Relaxed structures: Ru7Rh3

The amount of Pt in Ru7Rh3 was varied, by putting it in place of one Rh atom (next to 12 Rh) in cells of 30 and 20 atoms. In each cell the atoms and the lattice relaxed.

Pt substituting for Rh (next to 12 Rh) in Ru7Rh3 (P-6m2), 11.1% Pt, relaxed in PBEsol (GPAW):
{"group": "P-62m", "cell": {"a": 4.664, "c": 21.419}, "sites": [["Pt", "1a", 0, 0, 0], ["Rh", "2c", "1/3", "2/3", 0], ["Rh", "6i", 0, 0.3346, 0.1042], ["Ru", "2e", 0, 0, 0.2036], ["Ru", "2e", 0, 0, 0.4008], ["Ru", "3g", 0, 0.3334, 0.5], ["Ru", "4h", "1/3", "2/3", 0.2038], ["Ru", "4h", "1/3", "2/3", 0.4009], ["Ru", "6i", 0, 0.3333, 0.3016]]}

Pt substituting for Rh (next to 12 Rh) in Ru7Rh3 (P-6m2), 16.7% Pt, relaxed in PBEsol (GPAW):
{"group": "P-6m2", "cell": {"a": 2.695, "c": 42.863}, "sites": [["Pt", "1a", 0, 0, 0], ["Rh", "1b", 0, 0, 0.5], ["Rh", "2h", "1/3", "2/3", 0.0538], ["Rh", "2h", "1/3", "2/3", 0.4488], ["Ru", "2g", 0, 0, 0.1034], ["Ru", "2g", 0, 0, 0.2016], ["Ru", "2g", 0, 0, 0.3007], ["Ru", "2g", 0, 0, 0.3989], ["Ru", "2h", "1/3", "2/3", 0.1522], ["Ru", "2h", "1/3", "2/3", 0.2512], ["Ru", "2h", "1/3", "2/3", 0.3501]]}
